Relaxed structures: CoPtNi2Si4

Biaxial strain was applied to CoPtNi2Si4 in the (001) plane. Positive strain is tensile. Indices refer to the conventional cell of the ordered crystal (Pm). The atoms and the rest of the lattice relaxed, so that the only stress is the imposed one.

CoPtNi2Si4 (Pm), relaxed in r2SCAN (VASP):
{"group": "Pm", "cell": {"a": 5.18, "b": 3.368, "c": 5.785, "beta": 90.12}, "sites": [["Co", "1b", 0.4956, 0.5, 0.3024], ["Ni", "1a", 0.0028, 0, 0.811], ["Ni", "1b", 0.9889, 0.5, 0.1933], ["Pt", "1a", 0.5031, 0, 0.6911], ["Si", "1a", 0.1842, 0, 0.4001], ["Si", "1a", 0.6797, 0, 0.0935], ["Si", "1b", 0.315, 0.5, 0.9401], ["Si", "1b", 0.8307, 0.5, 0.5685]]}

CoPtNi2Si4 (Pm), relaxed in LDA (VASP):
{"group": "Pm", "cell": {"a": 5.14, "b": 3.35, "c": 5.72, "beta": 90.23}, "sites": [["Co", "1b", 0.4946, 0.5, 0.3039], ["Ni", "1a", 0.0036, 0, 0.8132], ["Ni", "1b", 0.9867, 0.5, 0.1924], ["Pt", "1a", 0.504, 0, 0.6901], ["Si", "1a", 0.1865, 0, 0.3949], ["Si", "1a", 0.6811, 0, 0.0961], ["Si", "1b", 0.3119, 0.5, 0.9385], ["Si", "1b", 0.8316, 0.5, 0.571]]}

CoPtNi2Si4 (Pm), -1.2% biaxial strain in the (001) plane, relaxed in r2SCAN (VASP):
{"group": "Pm", "cell": {"a": 5.117, "b": 3.328, "c": 5.845, "beta": 90.16}, "sites": [["Co", "1b", 0.495, 0.5, 0.302], ["Ni", "1a", 0.003, 0, 0.8111], ["Ni", "1b", 0.9884, 0.5, 0.1939], ["Pt", "1a", 0.5032, 0, 0.6917], ["Si", "1a", 0.1846, 0, 0.4014], ["Si", "1a", 0.6799, 0, 0.0917], ["Si", "1b", 0.3139, 0.5, 0.9417], ["Si", "1b", 0.8321, 0.5, 0.5664]]}

CoPtNi2Si4 (Pm), -1.2% biaxial strain in the (001) plane, relaxed in PBEsol (GPAW):
{"group": "Pm", "cell": {"a": 5.121, "b": 3.327, "c": 5.828, "beta": 90.24}, "sites": [["Co", "1b", 0.4942, 0.5, 0.3036], ["Ni", "1a", 0.0037, 0, 0.8131], ["Ni", "1b", 0.9868, 0.5, 0.1923], ["Pt", "1a", 0.504, 0, 0.6907], ["Si", "1a", 0.1852, 0, 0.3988], ["Si", "1a", 0.6803, 0, 0.093], ["Si", "1b", 0.3126, 0.5, 0.9402], ["Si", "1b", 0.8331, 0.5, 0.5684]]}

CoPtNi2Si4 (Pm), -1.2% biaxial strain in the (001) plane, relaxed in LDA (VASP):
{"group": "Pm", "cell": {"a": 5.078, "b": 3.309, "c": 5.785, "beta": 90.27}, "sites": [["Co", "1b", 0.4944, 0.5, 0.3033], ["Ni", "1a", 0.0035, 0, 0.8132], ["Ni", "1b", 0.9864, 0.5, 0.1932], ["Pt", "1a", 0.5037, 0, 0.6909], ["Si", "1a", 0.1869, 0, 0.3964], ["Si", "1a", 0.6812, 0, 0.0939], ["Si", "1b", 0.3109, 0.5, 0.9404], ["Si", "1b", 0.833, 0.5, 0.5687]]}

CoPtNi2Si4 (Pm), +1.2% biaxial strain in the (001) plane, relaxed in r2SCAN (VASP):
{"group": "Pm", "cell": {"a": 5.242, "b": 3.408, "c": 5.726, "beta": 90.09}, "sites": [["Co", "1b", 0.4965, 0.5, 0.3028], ["Ni", "1a", 0.0022, 0, 0.8109], ["Ni", "1b", 0.9897, 0.5, 0.1926], ["Pt", "1a", 0.5028, 0, 0.6905], ["Si", "1a", 0.1839, 0, 0.3988], ["Si", "1a", 0.6795, 0, 0.0955], ["Si", "1b", 0.3161, 0.5, 0.9384], ["Si", "1b", 0.8293, 0.5, 0.5706]]}

CoPtNi2Si4 (Pm), +1.2% biaxial strain in the (001) plane, relaxed in PBEsol (GPAW):
{"group": "Pm", "cell": {"a": 5.246, "b": 3.407, "c": 5.699, "beta": 90.18}, "sites": [["Co", "1b", 0.4951, 0.5, 0.3046], ["Ni", "1a", 0.0037, 0, 0.8132], ["Ni", "1b", 0.9873, 0.5, 0.1907], ["Pt", "1a", 0.5042, 0, 0.6893], ["Si", "1a", 0.1847, 0, 0.3956], ["Si", "1a", 0.6801, 0, 0.0972], ["Si", "1b", 0.3143, 0.5, 0.9363], ["Si", "1b", 0.8305, 0.5, 0.5731]]}

CoPtNi2Si4 (Pm), +1.2% biaxial strain in the (001) plane, relaxed in LDA (VASP):
{"group": "Pm", "cell": {"a": 5.202, "b": 3.39, "c": 5.655, "beta": 90.21}, "sites": [["Co", "1b", 0.4952, 0.5, 0.3043], ["Ni", "1a", 0.0036, 0, 0.8133], ["Ni", "1b", 0.987, 0.5, 0.1915], ["Pt", "1a", 0.504, 0, 0.6895], ["Si", "1a", 0.1862, 0, 0.3933], ["Si", "1a", 0.6811, 0, 0.0982], ["Si", "1b", 0.3126, 0.5, 0.9365], ["Si", "1b", 0.8303, 0.5, 0.5734]]}

CoPtNi2Si4 (Pm), +2.4% biaxial strain in the (001) plane, relaxed in r2SCAN (VASP):
{"group": "Pm", "cell": {"a": 5.304, "b": 3.449, "c": 5.667, "beta": 90.06}, "sites": [["Co", "1b", 0.4976, 0.5, 0.3032], ["Ni", "1a", 0.0016, 0, 0.811], ["Ni", "1b", 0.9906, 0.5, 0.1918], ["Pt", "1a", 0.5024, 0, 0.6899], ["Si", "1a", 0.1835, 0, 0.3975], ["Si", "1a", 0.6793, 0, 0.0975], ["Si", "1b", 0.3172, 0.5, 0.9365], ["Si", "1b", 0.828, 0.5, 0.5727]]}

CoPtNi2Si4 (Pm), +2.4% biaxial strain in the (001) plane, relaxed in PBEsol (GPAW):
{"group": "Pm", "cell": {"a": 5.308, "b": 3.448, "c": 5.634, "beta": 90.16}, "sites": [["Co", "1b", 0.4959, 0.5, 0.305], ["Ni", "1a", 0.0035, 0, 0.8133], ["Ni", "1b", 0.9878, 0.5, 0.1897], ["Pt", "1a", 0.5041, 0, 0.6887], ["Si", "1a", 0.1843, 0, 0.394], ["Si", "1a", 0.6802, 0, 0.0996], ["Si", "1b", 0.315, 0.5, 0.9342], ["Si", "1b", 0.8292, 0.5, 0.5755]]}

CoPtNi2Si4 (Pm), +2.4% biaxial strain in the (001) plane, relaxed in LDA (VASP):
{"group": "Pm", "cell": {"a": 5.263, "b": 3.43, "c": 5.589, "beta": 90.19}, "sites": [["Co", "1b", 0.496, 0.5, 0.3047], ["Ni", "1a", 0.0034, 0, 0.8134], ["Ni", "1b", 0.9875, 0.5, 0.1905], ["Pt", "1a", 0.504, 0, 0.6888], ["Si", "1a", 0.1857, 0, 0.3918], ["Si", "1a", 0.6812, 0, 0.1007], ["Si", "1b", 0.3134, 0.5, 0.9343], ["Si", "1b", 0.8289, 0.5, 0.5758]]}

CoPtNi2Si4 (Pm), +2.4% biaxial strain in the (001) plane, other dimensions held, relaxed in r2SCAN (VASP):
{"group": "Pm", "cell": {"a": 5.304, "b": 3.449, "c": 5.785, "beta": 90.13}, "sites": [["Co", "1b", 0.4981, 0.5, 0.3013], ["Ni", "1a", 0.0004, 0, 0.8096], ["Ni", "1b", 0.992, 0.5, 0.1946], ["Pt", "1a", 0.5012, 0, 0.6915], ["Si", "1a", 0.1856, 0, 0.3997], ["Si", "1a", 0.6804, 0, 0.0948], ["Si", "1b", 0.316, 0.5, 0.938], ["Si", "1b", 0.8263, 0.5, 0.5704]]}

CoPtNi2Si4 (Pm), +2.4% biaxial strain in the (001) plane, other dimensions held, relaxed in PBEsol (GPAW):
{"group": "Pm", "cell": {"a": 5.308, "b": 3.448, "c": 5.763, "beta": 90.21}, "sites": [["Co", "1b", 0.4966, 0.5, 0.3032], ["Ni", "1a", 0.002, 0, 0.8121], ["Ni", "1b", 0.9894, 0.5, 0.1927], ["Pt", "1a", 0.5026, 0, 0.6903], ["Si", "1a", 0.1868, 0, 0.3962], ["Si", "1a", 0.6813, 0, 0.0967], ["Si", "1b", 0.3138, 0.5, 0.936], ["Si", "1b", 0.8274, 0.5, 0.5729]]}

CoPtNi2Si4 (Pm), +2.4% biaxial strain in the (001) plane, other dimensions held, relaxed in LDA (VASP):
{"group": "Pm", "cell": {"a": 5.263, "b": 3.43, "c": 5.72, "beta": 90.24}, "sites": [["Co", "1b", 0.4967, 0.5, 0.3028], ["Ni", "1a", 0.0018, 0, 0.8122], ["Ni", "1b", 0.9891, 0.5, 0.1937], ["Pt", "1a", 0.5025, 0, 0.6905], ["Si", "1a", 0.1886, 0, 0.3938], ["Si", "1a", 0.6825, 0, 0.0976], ["Si", "1b", 0.3119, 0.5, 0.9361], ["Si", "1b", 0.827, 0.5, 0.5733]]}
